Relaxed structures: In3GaSe4

One point defect at a time was put into In3GaSe4: Ga vacancy; Se vacancy (site 3 of 4). The perfect cell has 32 atoms. Its lattice was held, and the atoms relaxed.

In3GaSe4 (R3m), relaxed in rVV10 (our DFT code):
{"group": "R3m", "cell": {"a": 4.045, "c": 49.675}, "sites": [["Ga", "3a", 0, 0, 0.5003], ["In", "3a", 0, 0, 0.0001], ["In", "3a", 0, 0, 0.4466], ["In", "3a", 0, 0, 0.943], ["Se", "3a", 0, 0, 0.0868], ["Se", "3a", 0, 0, 0.1891], ["Se", "3a", 0, 0, 0.5831], ["Se", "3a", 0, 0, 0.6933]]}

A neutral Ga vacancy in In3GaSe4 (R3m), 32-atom cell, spin-polarized, relaxed in rVV10 (our DFT code):
{"group": "R3m", "cell": {"a": 8.091, "c": 49.675}, "sites": [["Ga", "9b", 0.1693, 0.3386, 0.3338], ["In", "3a", 0, 0, 0.0294], ["In", "3a", 0, 0, 0.5006], ["In", "3a", 0, 0, 0.5579], ["In", "9b", 0.0009, 0.5005, 0.5007], ["In", "9b", 0.0013, 0.5006, 0.0546], ["In", "9b", 0.0014, 0.5007, 0.5581], ["Se", "3a", 0, 0, 0.3129], ["Se", "3a", 0, 0, 0.4147], ["Se", "3a", 0, 0, 0.8068], ["Se", "3a", 0, 0, 0.9186], ["Se", "9b", 0.0007, 0.5004, 0.8073], ["Se", "9b", 0.1669, 0.3338, 0.2514], ["Se", "9b", 0.1771, 0.3541, 0.6517], ["Se", "9b", 0.1873, 0.3747, 0.7391]]}

A neutral Ga vacancy in In3GaSe4 (R3m), 32-atom cell, spin-polarized, relaxed in r2SCAN+D3(BJ) (VASP):
{"group": "R3m", "cell": {"a": 7.903, "c": 50.112}, "sites": [["Ga", "9b", 0.1678, 0.3356, 0.3345], ["In", "3a", 0, 0, 0.0295], ["In", "3a", 0, 0, 0.5013], ["In", "3a", 0, 0, 0.5571], ["In", "9b", 0.0006, 0.5003, 0.5016], ["In", "9b", 0.0011, 0.5006, 0.5574], ["In", "9b", 0.0051, 0.5025, 0.0536], ["Se", "3a", 0, 0, 0.3137], ["Se", "3a", 0, 0, 0.4139], ["Se", "3a", 0, 0, 0.8085], ["Se", "3a", 0, 0, 0.9171], ["Se", "9b", 0.0009, 0.5004, 0.8088], ["Se", "9b", 0.167, 0.3341, 0.2501], ["Se", "9b", 0.1774, 0.3548, 0.6536], ["Se", "9b", 0.1873, 0.3746, 0.7372]]}

A neutral Se vacancy (site 3 of 4) in In3GaSe4 (R3m), 32-atom cell, relaxed in rVV10 (our DFT code):
31
Lattice="4.0454 7.0069 0 -4.0454 7.0069 0 -4.0454 -2.3356 16.5584" pbc="T T T"
In -4.041 6.994 0.023
In -2.011 10.51 0.023
Se -0.01 4.667 1.309
Se -2.014 8.168 1.328
Se 2.019 8.182 1.309
Se 0.027 11.66 1.331
Se -4.03 6.992 4.262
Se 0.059 6.971 4.297
Se -2.005 10.501 4.262
Se -1.748 3.343 4.516
In -2.012 5.772 5.487
In 0.061 9.363 5.487
In 2.089 5.799 5.614
In -3.671 9.124 5.996
Ga -2.206 6.465 8.06
Ga -0.636 9.184 8.06
Ga 2.004 5.848 8.298
Ga -0.326 2.522 8.754
Se -0.092 7.058 9.378
Se -4.101 6.911 9.539
Se -1.969 10.603 9.539
Se -4.026 2.343 12.384
Se -2.021 5.816 12.384
Se -6.095 5.852 12.424
Se -4.073 9.356 12.399
In -4.053 4.673 13.714
In -2.021 8.171 13.678
In -2.034 1.176 13.752
In -0.015 4.674 13.752
In -4.044 4.669 16.547
In -2.018 8.17 16.519
